Computed properties of Cu4ReTe3Se (Cm)

Cu4ReTe3Se was derived from Cu4MnSe4 (I-42m) by replacing 75% of the Se by Te in an ordered pattern, then replacing Mn by Re.

Method
Structure relaxed by PBEsol in the program GPAW. Relaxed separately: the machine-learned potential MACE-MPA-0.

Computing times, on virtual CPUs of a shared Intel Xeon server
Method | k-points | One run
PBEsol (GPAW) | 6×6×7 | 1.7 min on 8 CPUs
MACE-MPA-0 | n/a | under 1 s on 1 CPU
One run is the wall time to compute the 9-atom cell from scratch, at fixed geometry with those k-points, plus any analysis of its bands, orbitals and charges, which differs between methods.

The density of states is a broadened average over interpolated bands, and can be 20% or more from the value at the Fermi level itself.

Structure
data_Cu4ReTe3Se
_symmetry_space_group_name_H-M 'Cm'
_symmetry_Int_Tables_number 8
_cell_length_a 7.867
_cell_length_b 7.985
_cell_length_c 7.213
_cell_angle_alpha 90
_cell_angle_beta 122.04
_cell_angle_gamma 90
loop_
_atom_site_label
_atom_site_fract_x
_atom_site_fract_y
_atom_site_fract_z
Re1 0.9987 0 0.0031
Cu1 0.2509 0.2539 0.0101
Cu2 0.2063 0 0.4496
Cu3 0.7944 0 0.537
Te1 0.3741 0.2338 0.7465
Te2 0.3959 0 0.2602
Se1 0.8548 0 0.2368

Stability
At 0 K, MACE-MPA-0 finds no imaginary vibration in a supercell of 72 atoms. In PBEsol it is unstable against its elements.

Properties
Property | Method and value
Formation energy (eV/atom) | PBEsol gives 0.186, MACE-MPA-0 gives 0.083
Volume per atom (Å³) | PBEsol gives 21.34, MACE-MPA-0 gives 22.51
Bulk modulus (GPa) | MACE-MPA-0 gives 48
Density of states at E_F (states/eV per atom) | PBEsol gives 0.81

It has no band gap in PBEsol.